Computed properties of PtMo3Se8 (Pmm2)

PtMo3Se8 was built from WMo3Te8 (Pmm2; itself made from MoTe2 by substitution) by replacing W by Pt, then replacing Te by Se.

How was it computed?
We optimised the atoms and lattice with plane-wave rVV10 in the DFT code, keeping the symmetry.

Computing times, on virtual CPUs of a shared Intel Xeon (Granite Rapids) server
Method | k-points | One run
rVV10 | 9×2×5 | 2.9 min on 2 CPUs
One run is the wall time to compute the 12-atom cell from scratch, at fixed geometry with those k-points, plus any analysis of its bands, orbitals and charges, which differs between methods.

The density of states is a broadened average over interpolated bands, and can be 20% or more from the value at the Fermi level itself. The geometry comes from the rVV10 functional, which tends to make lattice constants too large, by up to about 3%.

Where are the atoms?
The crystal is orthorhombic (Pmm2). Its primitive cell in JSON:
{"lattice_angstrom": [[0.0, 3.3869, 0.0], [0.0, 0.0, 13.0589], [5.9107, 0.0, 0.0]], "species": ["Mo", "Mo", "Mo", "Se", "Se", "Se", "Se", "Se", "Se", "Se", "Se", "Pt"], "fractional": [[0.0, 0.0, 0.6676], [0.5, 0.5, 0.7918], [0.5, 0.0, 0.1688], [0.0, 0.3617, 0.6839], [0.5, 0.8722, 0.836], [0.5, 0.1278, 0.836], [0.0, 0.6383, 0.6839], [0.5, 0.38, 0.1438], [0.0, 0.8716, 0.335], [0.0, 0.1284, 0.335], [0.5, 0.62, 0.1438], [0.0, 0.5, 0.3743]]}

What does the calculation predict?
Property | rVV10
Formation energy (eV/atom) | −0.367
Volume per atom (Å³) | 21.79
Density of states within 0.4 eV of E_F (states/eV per atom) | 0.36

It has no band gap in rVV10, and the states at the Fermi level are mainly Se p, Mo d and Pt d.